Computed properties of Hf6VMoSi4 (C2/m)

Hf6VMoSi4 was built from Ti3MoSi2 (Cmmm; itself made from TiSi by substitution) by replacing Ti by Hf, then replacing 50% of the Mo by V in an ordered pattern.

Structure relaxed by r2SCAN in our DFT code. Relaxed separately: the hybrid HSE06 (our DFT code), PBEsol (our DFT code) and the machine-learned potential MACE-MPA-0.

Computing times, on virtual CPUs of a shared AMD EPYC server
Method | k-points | One run
r2SCAN (our DFT code) | 6×6×5 | 2.2 min on 1 CPU
PBEsol (our DFT code) | 6×6×5 | 88 s on 1 CPU
r2SCAN+rVV10 (VASP) | 6×6×5 | not given
MS0 (VASP) | 6×6×5 | not given
HSE06 (our DFT code) | 6×6×5 | 2.8 min on 8 CPUs
MACE-MPA-0 | n/a | under 1 s on 1 CPU
One run is the wall time to compute the 12-atom cell from scratch, at fixed geometry with those k-points, plus any analysis of its bands, orbitals and charges, which differs between methods.

HSE06 tends to make a metal's bands too wide and its moments too large, so a GGA is often nearer to measurement. The density of states is a broadened average over interpolated bands, and can be 20% or more from the value at the Fermi level itself. A review of the runs doubts the density of states, as the average over energy may be far from the value at the Fermi level itself, and can even change the other way.

Formation energy (eV/atom): r2SCAN gives −0.456, HSE06 gives −0.468, PBEsol gives −0.492, MACE-MPA-0 gives −0.452
Volume per atom (Å³): r2SCAN gives 17.28, HSE06 gives 17.34, PBEsol gives 16.92, MACE-MPA-0 gives 17.34
Bulk modulus (GPa): PBEsol gives 154
Density of states within 0.4 eV of E_F (states/eV per atom): r2SCAN gives 0.61, HSE06 gives 0.51, PBEsol gives 0.64
Shear modulus (GPa): PBEsol gives 62
Debye temperature from elasticity (K): PBEsol gives 309

It has no band gap in r2SCAN. It has none in HSE06 either.

At 0 K, r2SCAN finds no imaginary vibration at the zone centre, though MACE-MPA-0 finds it unstable against strain.

The crystal is monoclinic (C2/m). Its primitive cell in POSCAR format:
Hf6VMoSi4
1.0
4.3489 0.0008 3.6605
-4.3489 -0.0008 3.6605
2.1733 -6.5144 0
Si Hf V Mo
4 6 1 1
Direct
0.4207 0.0793 0.3066
0.9257 0.5743 0.3057
0.5743 0.9257 0.6943
0.0793 0.4207 0.6934
0.25 0.75 0
0.75 0.25 0
0.0863 0.9137 0.655
0.5863 0.4137 0.655
0.4137 0.5863 0.345
0.9137 0.0863 0.345
0.25 0.25 0
0.75 0.75 0